Relaxed structures: Nb2AsP

Films of Nb2AsP with (010) faces were cut to different thicknesses. Each has the bulk's composition, and bare surfaces. Indices refer to the conventional cell of the ordered crystal (Imm2). On the tetragonal axes of the simpler crystal in which P and As aren't told apart, (010) is of the type {100}. The in-plane lattice was held at the bulk's, and all atoms relaxed.

The (010) surface of Nb2AsP (Imm2), 5.1 Å film, relaxed in PBE (VASP):
12
Lattice="11.5939 0 0 0 3.3848 0 0 0 16.4284" pbc="T T F"
Nb 0.002 1.692 6.55
As 4.796 1.692 6.506
P 1.787 0 6.567
Nb 8.799 0 6.623
Nb 5.888 0 8.214
As 10.708 0 8.214
Nb 2.798 1.692 8.214
P 7.854 1.692 8.214
Nb 8.799 0 9.805
P 1.787 0 9.861
Nb 0.002 1.692 9.879
As 4.796 1.692 9.923
